Relaxed structures: Ba2Mn2Rh2As3P

Hydrostatic pressure was applied to Ba2Mn2Rh2As3P. The atoms and the lattice relaxed at each pressure.

Ba2Mn2Rh2As3P (C2), relaxed in r2SCAN (VASP):
{"group": "C2", "cell": {"a": 5.707, "b": 12.536, "c": 5.711, "beta": 90.28}, "sites": [["As", "2a", 0, 0.3501, 0], ["As", "2a", 0, 0.6516, 0], ["As", "2b", 0, 0.1504, 0.5], ["Ba", "2a", 0, 0.9991, 0], ["Ba", "2b", 0, 0.4979, 0.5], ["Mn", "4c", 0.2455, 0.7523, 0.7454], ["P", "2b", 0, 0.8394, 0.5], ["Rh", "4c", 0.2463, 0.7535, 0.2544]]}

Ba2Mn2Rh2As3P (C2), relaxed in PBEsol (GPAW):
{"group": "C2", "cell": {"a": 5.685, "b": 12.306, "c": 5.69, "beta": 90.28}, "sites": [["As", "2a", 0, 0.3529, 0], ["As", "2a", 0, 0.649, 0], ["As", "2b", 0, 0.1478, 0.5], ["Ba", "2a", 0, 0.9988, 0], ["Ba", "2b", 0, 0.4979, 0.5], ["Mn", "4c", 0.246, 0.7523, 0.7458], ["P", "2b", 0, 0.8422, 0.5], ["Rh", "4c", 0.2469, 0.7534, 0.2539]]}

Ba2Mn2Rh2As3P (C2), at 1.5 GPa, relaxed in r2SCAN (VASP):
{"group": "C2", "cell": {"a": 5.686, "b": 12.405, "c": 5.69, "beta": 90.29}, "sites": [["As", "2a", 0, 0.3511, 0], ["As", "2a", 0, 0.6505, 0], ["As", "2b", 0, 0.1492, 0.5], ["Ba", "2a", 0, 0.9991, 0], ["Ba", "2b", 0, 0.498, 0.5], ["Mn", "4c", 0.2456, 0.7522, 0.7454], ["P", "2b", 0, 0.8405, 0.5], ["Rh", "4c", 0.2464, 0.7535, 0.2543]]}

Ba2Mn2Rh2As3P (C2), at 1.5 GPa, relaxed in PBEsol (GPAW):
{"group": "C2", "cell": {"a": 5.667, "b": 12.169, "c": 5.671, "beta": 90.28}, "sites": [["As", "2a", 0, 0.354, 0], ["As", "2a", 0, 0.6479, 0], ["As", "2b", 0, 0.1466, 0.5], ["Ba", "2a", 0, 0.9989, 0], ["Ba", "2b", 0, 0.498, 0.5], ["Mn", "4c", 0.2461, 0.7523, 0.7459], ["P", "2b", 0, 0.8433, 0.5], ["Rh", "4c", 0.2469, 0.7534, 0.2539]]}

Ba2Mn2Rh2As3P (C2), at 3 GPa, relaxed in r2SCAN (VASP):
{"group": "C2", "cell": {"a": 5.666, "b": 12.288, "c": 5.67, "beta": 90.28}, "sites": [["As", "2a", 0, 0.3521, 0], ["As", "2a", 0, 0.6496, 0], ["As", "2b", 0, 0.1482, 0.5], ["Ba", "2a", 0, 0.9992, 0], ["Ba", "2b", 0, 0.4981, 0.5], ["Mn", "4c", 0.2457, 0.7522, 0.7455], ["P", "2b", 0, 0.8414, 0.5], ["Rh", "4c", 0.2466, 0.7535, 0.2542]]}

Ba2Mn2Rh2As3P (C2), at 3 GPa, relaxed in PBEsol (GPAW):
{"group": "C2", "cell": {"a": 5.65, "b": 12.043, "c": 5.654, "beta": 90.28}, "sites": [["As", "2a", 0, 0.355, 0], ["As", "2a", 0, 0.6469, 0], ["As", "2b", 0, 0.1455, 0.5], ["Ba", "2a", 0, 0.9989, 0], ["Ba", "2b", 0, 0.4981, 0.5], ["Mn", "4c", 0.2463, 0.7523, 0.746], ["P", "2b", 0, 0.8442, 0.5], ["Rh", "4c", 0.247, 0.7534, 0.2538]]}

Ba2Mn2Rh2As3P (C2), at 4.5 GPa, relaxed in r2SCAN (VASP):
{"group": "C2", "cell": {"a": 5.648, "b": 12.175, "c": 5.652, "beta": 90.27}, "sites": [["As", "2a", 0, 0.3529, 0], ["As", "2a", 0, 0.6487, 0], ["As", "2b", 0, 0.1472, 0.5], ["Ba", "2a", 0, 0.9992, 0], ["Ba", "2b", 0, 0.4982, 0.5], ["Mn", "4c", 0.2458, 0.7523, 0.7456], ["P", "2b", 0, 0.8423, 0.5], ["Rh", "4c", 0.2467, 0.7534, 0.2542]]}

Ba2Mn2Rh2As3P (C2), at 4.5 GPa, relaxed in PBEsol (GPAW):
{"group": "C2", "cell": {"a": 5.634, "b": 11.922, "c": 5.638, "beta": 90.26}, "sites": [["As", "2a", 0, 0.3559, 0], ["As", "2a", 0, 0.646, 0], ["As", "2b", 0, 0.1444, 0.5], ["Ba", "2a", 0, 0.999, 0], ["Ba", "2b", 0, 0.4982, 0.5], ["Mn", "4c", 0.2463, 0.7523, 0.746], ["P", "2b", 0, 0.8452, 0.5], ["Rh", "4c", 0.2471, 0.7534, 0.2538]]}
